Relaxed structures: Rb2AuCl

One point defect at a time was put into Rb2AuCl: Cl vacancy; Rb vacancy; Li interstitial. The perfect cell has 28 atoms. Its lattice was held, and the atoms relaxed.

Rb2AuCl (R-3m), relaxed in r2SCAN (our DFT code):
{"group": "R-3m", "cell": {"a": 4.757, "c": 23.904}, "sites": [["Au", "3a", 0, 0, 0], ["Cl", "3b", 0, 0, 0.5], ["Rb", "6c", 0, 0, 0.245]]}

Rb2AuCl (R-3m), relaxed in PBEsol+D3(BJ) (SIESTA):
{"group": "R-3m", "cell": {"a": 4.528, "c": 23.571}, "sites": [["Au", "3a", 0, 0, 0], ["Cl", "3b", 0, 0, 0.5], ["Rb", "6c", 0, 0, 0.245]]}

A neutral Cl vacancy in Rb2AuCl (R-3m), 28-atom cell, spin-polarized, relaxed in r2SCAN (our DFT code):
{"group": "R-3", "cell": {"a": 12.585, "c": 23.904}, "sites": [["Au", "3a", 0, 0, 0], ["Au", "18f", 0.0504, 0.2346, 0.6644], ["Cl", "18f", 0.0452, 0.2361, 0.1665], ["Rb", "6c", 0, 0, 0.2454], ["Rb", "18f", 0.0462, 0.2377, 0.9123], ["Rb", "18f", 0.0519, 0.2508, 0.4202]]}

A neutral Cl vacancy in Rb2AuCl (R-3m), 28-atom cell, spin-polarized, relaxed in PBEsol (our DFT code):
{"group": "R-3", "cell": {"a": 12.424, "c": 23.689}, "sites": [["Au", "3a", 0, 0, 0], ["Au", "18f", 0.0508, 0.2326, 0.6636], ["Cl", "18f", 0.0454, 0.2367, 0.1664], ["Rb", "6c", 0, 0, 0.2452], ["Rb", "18f", 0.0462, 0.2378, 0.9127], ["Rb", "18f", 0.0531, 0.2545, 0.4194]]}

A neutral Cl vacancy in Rb2AuCl (R-3m), 28-atom cell, spin-polarized, relaxed in r2SCAN+D4 (our DFT code):
{"group": "R-3", "cell": {"a": 12.528, "c": 23.763}, "sites": [["Au", "3a", 0, 0, 0], ["Au", "18f", 0.05, 0.2349, 0.6646], ["Cl", "18f", 0.0454, 0.2361, 0.1665], ["Rb", "6c", 0, 0, 0.2454], ["Rb", "18f", 0.0465, 0.2378, 0.9123], ["Rb", "18f", 0.0515, 0.2497, 0.4204]]}

A neutral Cl vacancy in Rb2AuCl (R-3m), 28-atom cell, spin-polarized, relaxed in PBEsol+D3(BJ) (SIESTA) (doubtful):
{"group": "R-3", "cell": {"a": 11.981, "c": 23.571}, "sites": [["Au", "3a", 0, 0, 0], ["Au", "18f", 0.047, 0.2281, 0.6655], ["Cl", "18f", 0.0467, 0.2386, 0.165], ["Rb", "6c", 0, 0, 0.2417], ["Rb", "18f", 0.0467, 0.2407, 0.9136], ["Rb", "18f", 0.052, 0.2485, 0.4205]]}

A neutral Li interstitial in Rb2AuCl (R-3m), 28-atom cell, relaxed in r2SCAN (our DFT code):
{"group": "R3", "cell": {"a": 12.585, "c": 23.904}, "sites": [["Au", "3a", 0, 0, 0.1391], ["Au", "9b", 0.0421, 0.2092, 0.8055], ["Au", "9b", 0.1633, 0.7267, 0.1455], ["Cl", "3a", 0, 0, 0.6628], ["Cl", "9b", 0.0418, 0.2344, 0.3048], ["Cl", "9b", 0.1365, 0.7048, 0.6443], ["Li", "3a", 0, 0, 0.7622], ["Rb", "3a", 0, 0, 0.3841], ["Rb", "3a", 0, 0, 0.9089], ["Rb", "9b", 0.0387, 0.2398, 0.056], ["Rb", "9b", 0.058, 0.2441, 0.5672], ["Rb", "9b", 0.1191, 0.7275, 0.3874], ["Rb", "9b", 0.1415, 0.7134, 0.8921]]}

A neutral Li interstitial in Rb2AuCl (R-3m), 28-atom cell, relaxed in PBEsol (our DFT code):
{"group": "R3", "cell": {"a": 12.424, "c": 23.689}, "sites": [["Au", "3a", 0, 0, 0.1392], ["Au", "9b", 0.0418, 0.208, 0.8058], ["Au", "9b", 0.1659, 0.7265, 0.1453], ["Cl", "3a", 0, 0, 0.6624], ["Cl", "9b", 0.0418, 0.2349, 0.3045], ["Cl", "9b", 0.1362, 0.7046, 0.6446], ["Li", "3a", 0, 0, 0.7615], ["Rb", "3a", 0, 0, 0.383], ["Rb", "3a", 0, 0, 0.9092], ["Rb", "9b", 0.0386, 0.2402, 0.0564], ["Rb", "9b", 0.0585, 0.2444, 0.5674], ["Rb", "9b", 0.1186, 0.7281, 0.3877], ["Rb", "9b", 0.1405, 0.7126, 0.8918]]}

A neutral Li interstitial in Rb2AuCl (R-3m), 28-atom cell, relaxed in r2SCAN+D4 (our DFT code):
{"group": "R3", "cell": {"a": 12.528, "c": 23.763}, "sites": [["Au", "3a", 0, 0, 0.139], ["Au", "9b", 0.042, 0.2097, 0.8056], ["Au", "9b", 0.1639, 0.727, 0.1455], ["Cl", "3a", 0, 0, 0.6622], ["Cl", "9b", 0.0417, 0.2344, 0.3046], ["Cl", "9b", 0.1362, 0.7045, 0.6444], ["Li", "3a", 0, 0, 0.7622], ["Rb", "3a", 0, 0, 0.384], ["Rb", "3a", 0, 0, 0.9089], ["Rb", "9b", 0.0386, 0.2399, 0.056], ["Rb", "9b", 0.0582, 0.2438, 0.5675], ["Rb", "9b", 0.1191, 0.7278, 0.3875], ["Rb", "9b", 0.1413, 0.7134, 0.8919]]}
